Relaxed structures: TiNiSi4

Films of TiNiSi4 with (11-20) faces were cut to different thicknesses. Each has the bulk's composition, and bare surfaces. The in-plane lattice was held at the bulk's, and all atoms relaxed.

TiNiSi4 (R-3m), relaxed in PBE (GPAW):
{"group": "R-3m", "cell": {"a": 3.676, "c": 22.934}, "sites": [["Ni", "3b", 0, 0, 0.5], ["Si", "6c", 0, 0, 0.12], ["Si", "6c", 0, 0, 0.3994], ["Ti", "3a", 0, 0, 0]]}

The (11-20) surface of TiNiSi4 (R-3m), 3.7 Å film, relaxed in PBE (GPAW):
12
Lattice="7.9339 -0.0008 0 -1.7025 6.1351 0 0 0 14.8358" pbc="T T F"
Ni 3.967 0 6.344
Si 4.216 2.338 6.549
Si 2.016 3.796 6.549
Si 6.114 0.663 6.565
Si 0.117 5.471 6.565
Ti -0.851 3.068 6.741
Ti 0 0 8.095
Si 2.867 0.729 8.287
Si 0.968 2.404 8.271
Si 5.263 3.73 8.271
Si 3.364 5.405 8.287
Ni 3.116 3.067 8.492

The (11-20) surface of TiNiSi4 (R-3m), 5.5 Å film, relaxed in PBE (GPAW):
18
Lattice="7.9339 -0.0008 0 -1.7025 6.1351 0 0 0 16.6716" pbc="T T F"
Si 4.442 2.331 6.425
Si 1.79 3.803 6.425
Ni 3.967 0 6.591
Si 6.159 0.631 6.554
Ti -0.851 3.068 6.618
Si 0.073 5.503 6.554
Ti 0 0 8.336
Si 2.687 0.784 8.336
Si 0.906 2.49 8.336
Ni 3.116 3.067 8.336
Si 5.326 3.644 8.336
Si 3.544 5.35 8.336
Ni 3.967 0 10.08
Si 6.159 0.631 10.118
Ti -0.851 3.068 10.054
Si 0.073 5.503 10.118
Si 4.442 2.331 10.247
Si 1.79 3.803 10.247

The (11-20) surface of TiNiSi4 (R-3m), 7.3 Å film, relaxed in PBE (GPAW):
24
Lattice="7.9339 -0.0008 0 -1.7025 6.1351 0 0 0 18.5074" pbc="T T F"
Ni 3.967 0 6.524
Si 6.142 0.703 6.472
Si 4.304 2.372 6.481
Si 1.927 3.762 6.481
Si 0.09 5.431 6.472
Ti -0.851 3.068 6.719
Si 2.64 0.759 8.225
Si 3.592 5.375 8.225
Ti 0 0 8.255
Si 0.914 2.482 8.372
Si 5.317 3.653 8.372
Ni 3.116 3.067 8.513
Ni 3.967 0 9.994
Si 6.169 0.585 10.135
Si 0.063 5.549 10.135
Si 4.443 2.308 10.282
Ti -0.851 3.068 10.253
Si 1.788 3.827 10.282
Ti 0 0 11.788
Si 2.778 0.695 12.026
Si 0.941 2.363 12.035
Ni 3.116 3.067 11.983
Si 5.29 3.771 12.035
Si 3.453 5.44 12.026
